Monoclinic OsNi2GaO6 from first principles

The starting structure is that of FeMn2ReO6 (P-1), with Mn replaced by Ni, Re replaced by Os, and Fe replaced by Ga.

VASP relaxed the atoms and the lattice in PBE+U, with PBE PAW potentials (O, Ni_pv, Ga_d, Os), a 520 eV cutoff, Gaussian smearing of 0.05 eV, U = 6.2 eV on Ni d and 5×4×3 k-points along the computed cell's own vectors. r2SCAN was run once at that geometry, with no U, from the same starting spins. The spins are collinear and spin–orbit coupling is left out, so no moment has an orbital part. An atom's moment is the part within a sphere round it, so the atoms' moments needn't add up to the cell's. In a test, such moments on V to Ni lay typically 0.2 to 0.4 μB from measured ordered moments. In a test, a search of spin orders like the one below ended with antiparallel spins for three in four known antiferromagnets, and with parallel ones for seven in eight ferromagnets.

Computing times, on virtual CPUs of a shared Intel Xeon server
Method | k-points | Work | Runs | Total CPU time
PBE+U (VASP) | 5×4×3 | 1 cell of 20 atoms, relaxed | 6 | 4 h
r2SCAN (VASP) | 5×4×3 | 1 cell of 20 atoms, fixed geometry | 1 | 71 min
A total includes any relaxation, mostly from another method's geometry, and further runs for band edges, spin states, other properties or references, whose cells and meshes can differ.

The PBE+U formation energy is against the pure elements, each relaxed by the same method but with no U on Ni. It includes the fitted corrections of Wang et al. (2021) that the Materials Project uses: −0.687 eV for each O and −2.541 eV for each Ni. In a test on known compounds, such values lay typically 0.05 eV per atom from measured enthalpies, and over 0.18 in one case of ten. It doesn't show whether the crystal is stable against other compounds.

The crystal is monoclinic (P21/c). Its 20-atom cell in extended XYZ format, in Å:
20
Lattice="5.1369 -0.0041 0.0468 0.0043 5.2647 -0.0059 0.0762 0.0085 7.6078" pbc="T T T"
O 4.244 4.25 3.154
O 1.713 3.654 6.935
O 0.974 1.019 4.495
O 3.505 1.615 0.714
O 4.263 4.297 0.388
O 1.732 3.6 4.169
O 0.954 0.972 7.261
O 3.485 1.669 3.48
O 1.924 4.855 1.85
O 4.529 3.045 5.679
O 3.293 0.414 5.799
O 0.688 2.224 1.969
Ni 5.146 0.263 1.69
Ni 2.617 2.371 5.468
Ni 0.072 5.006 5.959
Ni 2.6 2.898 2.181
Ga 0.002 2.632 -0.003
Ga 2.607 0.002 3.827
Os 0.04 2.637 3.801
Os 2.568 -0.002 0.023

Spin moments in μB, in the same order of atoms:
PBE+U: −0.10 0.10 −0.10 0.10 0.14 −0.14 0.14 −0.14 0.08 −0.08 0.08 −0.08 1.78 −1.78 1.78 −1.78 0.01 −0.01 −1.95 1.95
r2SCAN: −0.10 0.10 −0.10 0.10 0.18 −0.18 0.18 −0.18 0.10 −0.10 0.10 −0.10 1.65 −1.65 1.65 −1.65 0.01 −0.01 −2.07 2.07

Property | Method and value
Net spin moment of the 20-atom cell | PBE+U gives 0.00 μB, r2SCAN gives 0.00 μB
Formation energy | PBE+U gives −1.425 eV/atom
Volume | PBE+U gives 10.29 Å³ per atom

In PBE+U the state given has antiparallel spins that cancel, and a gap at the computed k-points. Its spins started with sizes of 3 μB on Ni and 1 μB on Os. The crystal was first relaxed from a start with parallel spins, and two other patterns of signs were then tried at that geometry. The lower lay 44 meV per atom of Ni or Os below the first state, so it was relaxed in its turn and is the one given. The first had parallel spins, with a net moment of 13.97 μB for this cell. An order that wasn't tried may lie lower. The relaxation kept the symmetry of the atoms and their starting spins. Any distortions of under 0.02 Å were then averaged out. The crystal started in the space group P-1 and ended in P21/c. That change may belong to this one state at 0 K, and need not be seen in a sample.